Relaxed structures: Ag2PdO2

One point defect at a time was put into Ag2PdO2: Pd vacancy; Ag-on-Pd antisite. The perfect cell has 35 atoms. Its lattice was held, and the atoms relaxed.

Ag2PdO2 (Immm), relaxed in r2SCAN (VASP):
{"group": "Immm", "cell": {"a": 3.014, "b": 4.556, "c": 9.935}, "sites": [["Ag", "4i", 0, 0, 0.3575], ["O", "4j", 0, 0.5, 0.3606], ["Pd", "2a", 0, 0, 0]]}

A neutral Pd vacancy in Ag2PdO2 (Immm), 35-atom cell, relaxed in r2SCAN (VASP):
{"group": "C2/m", "cell": {"a": 13.997, "b": 9.935, "c": 7.556, "beta": 114.65}, "sites": [["Ag", "4g", 0, 0.3531, 0], ["Ag", "8j", 0.0611, 0.1436, 0.7272], ["Ag", "8j", 0.148, 0.3575, 0.4233], ["Ag", "8j", 0.2138, 0.1425, 0.1486], ["O", "4h", 0, 0.3621, 0.5], ["O", "8j", 0.0878, 0.1512, 0.2457], ["O", "8j", 0.1434, 0.3603, 0.9247], ["O", "8j", 0.2007, 0.1385, 0.6587], ["Pd", "4i", 0.0712, 0.5, 0.7121], ["Pd", "4i", 0.1426, 0, 0.4378], ["Pd", "4i", 0.2198, 0.5, 0.1355]]}

A neutral Pd vacancy in Ag2PdO2 (Immm), 35-atom cell, relaxed in PBE (VASP):
{"group": "C2/m", "cell": {"a": 14.031, "b": 10.233, "c": 7.611, "beta": 114.33}, "sites": [["Ag", "4g", 0, 0.3566, 0], ["Ag", "8j", 0.0621, 0.1414, 0.7284], ["Ag", "8j", 0.1463, 0.3573, 0.42], ["Ag", "8j", 0.2136, 0.14, 0.1493], ["O", "4h", 0, 0.3658, 0.5], ["O", "8j", 0.09, 0.1498, 0.2546], ["O", "8j", 0.142, 0.3638, 0.9229], ["O", "8j", 0.203, 0.1352, 0.6618], ["Pd", "4i", 0.0709, 0.5, 0.711], ["Pd", "4i", 0.1441, 0, 0.4426], ["Pd", "4i", 0.219, 0.5, 0.1325]]}

A neutral Ag-on-Pd antisite in Ag2PdO2 (Immm), 35-atom cell, relaxed in r2SCAN (VASP):
{"group": "C2/m", "cell": {"a": 13.997, "b": 9.935, "c": 7.556, "beta": 114.65}, "sites": [["Ag", "2a", 0, 0, 0], ["Ag", "4g", 0, 0.3558, 0], ["Ag", "8j", 0.0692, 0.1427, 0.7168], ["Ag", "8j", 0.1432, 0.3575, 0.4247], ["Ag", "8j", 0.2139, 0.1421, 0.1463], ["O", "4h", 0, 0.3604, 0.5], ["O", "8j", 0.0824, 0.1495, 0.2465], ["O", "8j", 0.1408, 0.3592, 0.9227], ["O", "8j", 0.2151, 0.1405, 0.6573], ["Pd", "4i", 0.0708, 0.5, 0.7111], ["Pd", "4i", 0.1471, 0, 0.4442], ["Pd", "4i", 0.2137, 0.5, 0.1329]]}

A neutral Ag-on-Pd antisite in Ag2PdO2 (Immm), 35-atom cell, relaxed in PBE (VASP):
{"group": "C2/m", "cell": {"a": 14.031, "b": 10.233, "c": 7.611, "beta": 114.33}, "sites": [["Ag", "2a", 0, 0, 0], ["Ag", "4g", 0, 0.3575, 0], ["Ag", "8j", 0.066, 0.1414, 0.7202], ["Ag", "8j", 0.1439, 0.3587, 0.4202], ["Ag", "8j", 0.2157, 0.1398, 0.149], ["O", "4h", 0, 0.364, 0.5], ["O", "8j", 0.0884, 0.1461, 0.2567], ["O", "8j", 0.1381, 0.3624, 0.9205], ["O", "8j", 0.2121, 0.1373, 0.6667], ["Pd", "4i", 0.0699, 0.5, 0.7095], ["Pd", "4i", 0.1489, 0, 0.4527], ["Pd", "4i", 0.2133, 0.5, 0.1279]]}
